Relaxed structures: WMo3N2

In WMo3N2, every W atom was replaced by V, Cr or Ta. Each began in the structure of WMo3N2, and the atoms and the lattice relaxed within its symmetry.

WMo3N2 (C2/m), relaxed in LDA (VASP):
{"group": "C2/m", "cell": {"a": 9.084, "b": 4.193, "c": 8.326, "beta": 117.26}, "sites": [["Mo", "4i", 0.1249, 0.5, 0.188], ["Mo", "4i", 0.1274, 0.5, 0.6878], ["Mo", "4i", 0.1434, 0, 0.4471], ["N", "4i", 0.1124, 0, 0.1812], ["N", "4i", 0.1149, 0, 0.6824], ["W", "4i", 0.1451, 0, 0.9471]]}

WMo3N2 (C2/m), relaxed in r2SCAN+rVV10 (VASP):
{"group": "C2/m", "cell": {"a": 9.151, "b": 4.23, "c": 8.392, "beta": 117.26}, "sites": [["Mo", "4i", 0.1244, 0.5, 0.1871], ["Mo", "4i", 0.1278, 0.5, 0.6886], ["Mo", "4i", 0.1459, 0, 0.4482], ["N", "4i", 0.1102, 0, 0.1798], ["N", "4i", 0.1137, 0, 0.6822], ["W", "4i", 0.1484, 0, 0.9489]]}

WMo3N2 (C2/m), relaxed in PBE (CP2K):
{"group": "C2/m", "cell": {"a": 9.245, "b": 4.261, "c": 8.418, "beta": 117.04}, "sites": [["Mo", "4i", 0.1254, 0.5, 0.1876], ["Mo", "4i", 0.1296, 0.5, 0.6893], ["Mo", "4i", 0.1459, 0, 0.4483], ["N", "4i", 0.1084, 0, 0.1779], ["N", "4i", 0.1135, 0, 0.6832], ["W", "4i", 0.1473, 0, 0.9483]]}

VMo3N2 (C2/m), relaxed in PBE (CP2K):
{"group": "C2/m", "cell": {"a": 9.096, "b": 4.239, "c": 8.329, "beta": 117.27}, "sites": [["Mo", "4i", 0.104, 0.5, 0.1749], ["Mo", "4i", 0.1061, 0.5, 0.6807], ["Mo", "4i", 0.1284, 0, 0.4393], ["N", "4i", 0.132, 0, 0.1836], ["N", "4i", 0.1329, 0, 0.6998], ["V", "4i", 0.1179, 0, 0.934]]}

CrMo3N2 (C2/m), relaxed in PBE (CP2K):
{"group": "C2/m", "cell": {"a": 9.137, "b": 4.195, "c": 8.153, "beta": 116.4}, "sites": [["Cr", "4i", 0.1443, 0, 0.9485], ["Mo", "4i", 0.1278, 0.5, 0.1762], ["Mo", "4i", 0.1311, 0.5, 0.7058], ["Mo", "4i", 0.1468, 0, 0.4472], ["N", "4i", 0.1085, 0, 0.1704], ["N", "4i", 0.1097, 0, 0.6887]]}

TaMo3N2 (C2/m), relaxed in r2SCAN+rVV10 (VASP):
{"group": "C2/m", "cell": {"a": 9.091, "b": 4.278, "c": 8.568, "beta": 118.33}, "sites": [["Mo", "4i", 0.1028, 0.5, 0.1834], ["Mo", "4i", 0.108, 0.5, 0.6763], ["Mo", "4i", 0.1348, 0, 0.4438], ["N", "4i", 0.1306, 0, 0.6877], ["N", "4i", 0.131, 0, 0.1914], ["Ta", "4i", 0.1336, 0, 0.9392]]}

TaMo3N2 (C2/m), relaxed in PBE (CP2K):
{"group": "C2/m", "cell": {"a": 9.159, "b": 4.308, "c": 8.594, "beta": 118.12}, "sites": [["Mo", "4i", 0.1027, 0.5, 0.1821], ["Mo", "4i", 0.1089, 0.5, 0.6764], ["Mo", "4i", 0.1333, 0, 0.4434], ["N", "4i", 0.1296, 0, 0.19], ["N", "4i", 0.1314, 0, 0.6896], ["Ta", "4i", 0.1325, 0, 0.9387]]}

CrMo3N2 (C2/m), held on the lattice of WMo3N2, relaxed in LDA (VASP) (doubtful):
{"group": "C2/m", "cell": {"a": 9.084, "b": 4.193, "c": 8.326, "beta": 117.26}, "sites": [["Cr", "4i", 0.14, 0, 0.9461], ["Mo", "4i", 0.1252, 0.5, 0.18], ["Mo", "4i", 0.1324, 0.5, 0.7052], ["Mo", "4i", 0.141, 0, 0.4439], ["N", "4i", 0.1086, 0, 0.171], ["N", "4i", 0.1158, 0, 0.6916]]}

CrMo3N2 (C2/m), held on the lattice of WMo3N2, relaxed in PBE (CP2K) (doubtful):
{"group": "C2/m", "cell": {"a": 9.249, "b": 4.261, "c": 8.418, "beta": 117.02}, "sites": [["Cr", "4i", 0.1427, 0, 0.9478], ["Mo", "4i", 0.1274, 0.5, 0.1784], ["Mo", "4i", 0.1329, 0.5, 0.7073], ["Mo", "4i", 0.1454, 0, 0.4458], ["N", "4i", 0.109, 0, 0.1709], ["N", "4i", 0.1121, 0, 0.6892]]}
